Relaxed structures: ScZr3Zn8

In ScZr3Zn8, one Zr atom in 9 (next to 12 Zn and 4 Zr) was replaced by Mg, Hf or Ta. All runs used one cell of 36 atoms, in which the atoms and the lattice relaxed.

ScZr3Zn8 (P3m1), relaxed in r2SCAN+SOC:
{"group": "P3m1", "cell": {"a": 5.227, "c": 8.352}, "sites": [["Sc", "1a", 0, 0, 0.9927], ["Zn", "1c", "2/3", "1/3", 0.4353], ["Zn", "1c", "2/3", "1/3", 0.9336], ["Zn", "3d", 0.0112, 0.5056, 0.1882], ["Zn", "3d", 0.3239, 0.1619, 0.6843], ["Zr", "1a", 0, 0, 0.3695], ["Zr", "1b", "1/3", "2/3", 0.508], ["Zr", "1b", "1/3", "2/3", 0.8734]]}

Mg substituting for Zr (next to 12 Zn and 4 Zr) in ScZr3Zn8 (P3m1), 1 in 9, relaxed in r2SCAN:
{"group": "P31m", "cell": {"a": 9.033, "c": 8.376}, "sites": [["Mg", "1a", 0, 0, 0.4967], ["Sc", "3c", 0, 0.6682, 0.0002], ["Zn", "3c", 0, 0.1627, 0.8153], ["Zn", "3c", 0, 0.3372, 0.0676], ["Zn", "3c", 0, 0.3378, 0.5669], ["Zn", "3c", 0, 0.5043, 0.3168], ["Zn", "6d", 0.1628, 0.8276, 0.3129], ["Zn", "6d", 0.1711, 0.5064, 0.8128], ["Zr", "1a", 0, 0, 0.1278], ["Zr", "2b", "1/3", "2/3", 0.1298], ["Zr", "2b", "1/3", "2/3", 0.4976], ["Zr", "3c", 0, 0.6737, 0.6256]]}

Mg substituting for Zr (next to 12 Zn and 4 Zr) in ScZr3Zn8 (P3m1), 1 in 9, relaxed in PBEsol:
{"group": "P31m", "cell": {"a": 8.975, "c": 8.287}, "sites": [["Mg", "1a", 0, 0, 0.4967], ["Sc", "3c", 0, 0.6676, 0], ["Zn", "3c", 0, 0.1628, 0.8153], ["Zn", "3c", 0, 0.3371, 0.0672], ["Zn", "3c", 0, 0.338, 0.5668], ["Zn", "3c", 0, 0.5045, 0.3166], ["Zn", "6d", 0.1627, 0.8279, 0.3125], ["Zn", "6d", 0.1709, 0.5064, 0.8131], ["Zr", "1a", 0, 0, 0.1257], ["Zr", "2b", "1/3", "2/3", 0.1314], ["Zr", "2b", "1/3", "2/3", 0.4983], ["Zr", "3c", 0, 0.6732, 0.6255]]}

Mg substituting for Zr (next to 12 Zn and 4 Zr) in ScZr3Zn8 (P3m1), 1 in 9, relaxed in r2SCAN+SOC:
{"group": "P31m", "cell": {"a": 9.03, "c": 8.376}, "sites": [["Mg", "1a", 0, 0, 0.4968], ["Sc", "3c", 0, 0.6685, 0.0005], ["Zn", "3c", 0, 0.1627, 0.8154], ["Zn", "3c", 0, 0.3373, 0.0677], ["Zn", "3c", 0, 0.3378, 0.5669], ["Zn", "3c", 0, 0.5043, 0.3168], ["Zn", "6d", 0.1629, 0.8276, 0.3129], ["Zn", "6d", 0.171, 0.5065, 0.8126], ["Zr", "1a", 0, 0, 0.1281], ["Zr", "2b", "1/3", "2/3", 0.1294], ["Zr", "2b", "1/3", "2/3", 0.4972], ["Zr", "3c", 0, 0.6738, 0.6257]]}

Hf substituting for Zr (next to 12 Zn and 4 Zr) in ScZr3Zn8 (P3m1), 1 in 9, relaxed in r2SCAN:
{"group": "P31m", "cell": {"a": 9.047, "c": 8.352}, "sites": [["Hf", "1a", 0, 0, 0.4926], ["Sc", "3c", 0, 0.6663, 0.0061], ["Zn", "3c", 0, 0.1611, 0.811], ["Zn", "3c", 0, 0.3328, 0.5648], ["Zn", "3c", 0, 0.3332, 0.0665], ["Zn", "3c", 0, 0.5048, 0.3159], ["Zn", "6d", 0.1614, 0.8292, 0.316], ["Zn", "6d", 0.1722, 0.5056, 0.8121], ["Zr", "1a", 0, 0, 0.1255], ["Zr", "2b", "1/3", "2/3", 0.128], ["Zr", "2b", "1/3", "2/3", 0.4926], ["Zr", "3c", 0, 0.6671, 0.6299]]}

Hf substituting for Zr (next to 12 Zn and 4 Zr) in ScZr3Zn8 (P3m1), 1 in 9, relaxed in PBEsol:
{"group": "P31m", "cell": {"a": 8.99, "c": 8.258}, "sites": [["Hf", "1a", 0, 0, 0.4939], ["Sc", "3c", 0, 0.6664, 0.0037], ["Zn", "3c", 0, 0.1612, 0.8118], ["Zn", "3c", 0, 0.333, 0.5648], ["Zn", "3c", 0, 0.3332, 0.0661], ["Zn", "3c", 0, 0.5048, 0.3152], ["Zn", "6d", 0.1616, 0.8291, 0.3153], ["Zn", "6d", 0.1721, 0.5056, 0.8126], ["Zr", "1a", 0, 0, 0.1296], ["Zr", "2b", "1/3", "2/3", 0.1317], ["Zr", "2b", "1/3", "2/3", 0.4934], ["Zr", "3c", 0, 0.6671, 0.628]]}

Hf substituting for Zr (next to 12 Zn and 4 Zr) in ScZr3Zn8 (P3m1), 1 in 9, relaxed in r2SCAN+SOC:
{"group": "P31m", "cell": {"a": 9.045, "c": 8.35}, "sites": [["Hf", "1a", 0, 0, 0.4924], ["Sc", "3c", 0, 0.6663, 0.0072], ["Zn", "3c", 0, 0.1611, 0.8108], ["Zn", "3c", 0, 0.3328, 0.5647], ["Zn", "3c", 0, 0.3332, 0.0665], ["Zn", "3c", 0, 0.5048, 0.316], ["Zn", "6d", 0.1614, 0.8292, 0.3161], ["Zn", "6d", 0.1722, 0.5056, 0.8118], ["Zr", "1a", 0, 0, 0.1244], ["Zr", "2b", "1/3", "2/3", 0.1268], ["Zr", "2b", "1/3", "2/3", 0.4922], ["Zr", "3c", 0, 0.6672, 0.6306]]}

Ta substituting for Zr (next to 12 Zn and 4 Zr) in ScZr3Zn8 (P3m1), 1 in 9, relaxed in r2SCAN:
{"group": "P31m", "cell": {"a": 9.015, "c": 8.349}, "sites": [["Sc", "3c", 0, 0.6645, 0.0021], ["Ta", "1a", 0, 0, 0.4878], ["Zn", "3c", 0, 0.16, 0.8085], ["Zn", "3c", 0, 0.3315, 0.5643], ["Zn", "3c", 0, 0.3328, 0.0665], ["Zn", "3c", 0, 0.5052, 0.3166], ["Zn", "6d", 0.1609, 0.8307, 0.3165], ["Zn", "6d", 0.1723, 0.5051, 0.813], ["Zr", "1a", 0, 0, 0.1328], ["Zr", "2b", "1/3", "2/3", 0.135], ["Zr", "2b", "1/3", "2/3", 0.4967], ["Zr", "3c", 0, 0.673, 0.6251]]}

Ta substituting for Zr (next to 12 Zn and 4 Zr) in ScZr3Zn8 (P3m1), 1 in 9, relaxed in PBEsol:
{"group": "P31m", "cell": {"a": 8.962, "c": 8.252}, "sites": [["Sc", "3c", 0, 0.6643, 0.0008], ["Ta", "1a", 0, 0, 0.4886], ["Zn", "3c", 0, 0.1602, 0.8092], ["Zn", "3c", 0, 0.3317, 0.5644], ["Zn", "3c", 0, 0.3328, 0.066], ["Zn", "3c", 0, 0.505, 0.3159], ["Zn", "6d", 0.1609, 0.8306, 0.3157], ["Zn", "6d", 0.1723, 0.5051, 0.8136], ["Zr", "1a", 0, 0, 0.1335], ["Zr", "2b", "1/3", "2/3", 0.1375], ["Zr", "2b", "1/3", "2/3", 0.4981], ["Zr", "3c", 0, 0.6724, 0.6239]]}

Ta substituting for Zr (next to 12 Zn and 4 Zr) in ScZr3Zn8 (P3m1), 1 in 9, relaxed in r2SCAN+SOC:
{"group": "P31m", "cell": {"a": 9.016, "c": 8.343}, "sites": [["Sc", "3c", 0, 0.6644, 0.0023], ["Ta", "1a", 0, 0, 0.4882], ["Zn", "3c", 0, 0.16, 0.8085], ["Zn", "3c", 0, 0.3316, 0.5643], ["Zn", "3c", 0, 0.333, 0.0666], ["Zn", "3c", 0, 0.5052, 0.3166], ["Zn", "6d", 0.1609, 0.8308, 0.3163], ["Zn", "6d", 0.1724, 0.5051, 0.813], ["Zr", "1a", 0, 0, 0.1326], ["Zr", "2b", "1/3", "2/3", 0.1348], ["Zr", "2b", "1/3", "2/3", 0.4969], ["Zr", "3c", 0, 0.6731, 0.625]]}
